NiV2MoO6 (R3)

NiV2MoO6 was modelled from CrV2MoO6 (R3) by replacing Cr by Ni.

How was it computed?
PBEsol: plane-wave DFT (Quantum ESPRESSO), gave the structure
MACE-MPA-0: machine-learned potential, relaxed for itself

Computing times, on virtual CPUs of a shared Intel Xeon server
Method | k-points | One run
PBEsol (Quantum ESPRESSO) | 9×9×9 | 6.9 min on 16 CPUs
r2SCAN (VASP) | 9×9×9 | not given
HSE06 (VASP) | 5×5×5 | not given
MACE-MPA-0 | n/a | under 1 s on 1 CPU
One run is the wall time to compute the 10-atom cell from scratch, at fixed geometry with those k-points, plus any analysis of its bands, orbitals and charges, which differs between methods.

PBEsol often misses the gap of magnetic compounds like this one. Bulk NiV2MoO6 was computed with one antiparallel order, which can lower its symmetry. At its relaxed geometry under PBEsol, the parallel order ends about 20 meV per magnetic atom lower, so the moment, gap and stability given are not the ground state's.

Where are the atoms?
The crystal is trigonal (R3). Its primitive cell in JSON:
{"lattice_angstrom": [[2.4069, -1.3896, -4.7927], [-2.4069, -1.3896, -4.7927], [0.0, 2.7792, -4.7927]], "species": ["O", "O", "O", "O", "O", "O", "V", "V", "Ni", "Mo"], "fractional": [[0.0651, 0.4135, 0.7182], [0.4135, 0.7182, 0.0651], [0.7182, 0.0651, 0.4135], [0.9166, 0.5661, 0.2178], [0.5661, 0.2178, 0.9166], [0.2178, 0.9166, 0.5661], [0.8094, 0.8094, 0.8094], [0.3131, 0.3131, 0.3131], [0.9969, 0.9969, 0.9969], [0.4921, 0.4921, 0.4921]]}

What does the calculation predict?
Formation energy (eV/atom): PBEsol gives −1.891
Spin moment per atom (μB): PBEsol gives 0.05
Volume per atom (Å³): PBEsol gives 9.62, MACE-MPA-0 gives 11.00
Bulk modulus (GPa): MACE-MPA-0 gives 166

It has no band gap in PBEsol. PBEsol+DMFT in the program w2dynamics has no result, as it moved more charge than its fixed density allows.

What is known of its stability?
At 0 K, MACE-MPA-0 finds no imaginary vibration in a supercell of 80 atoms.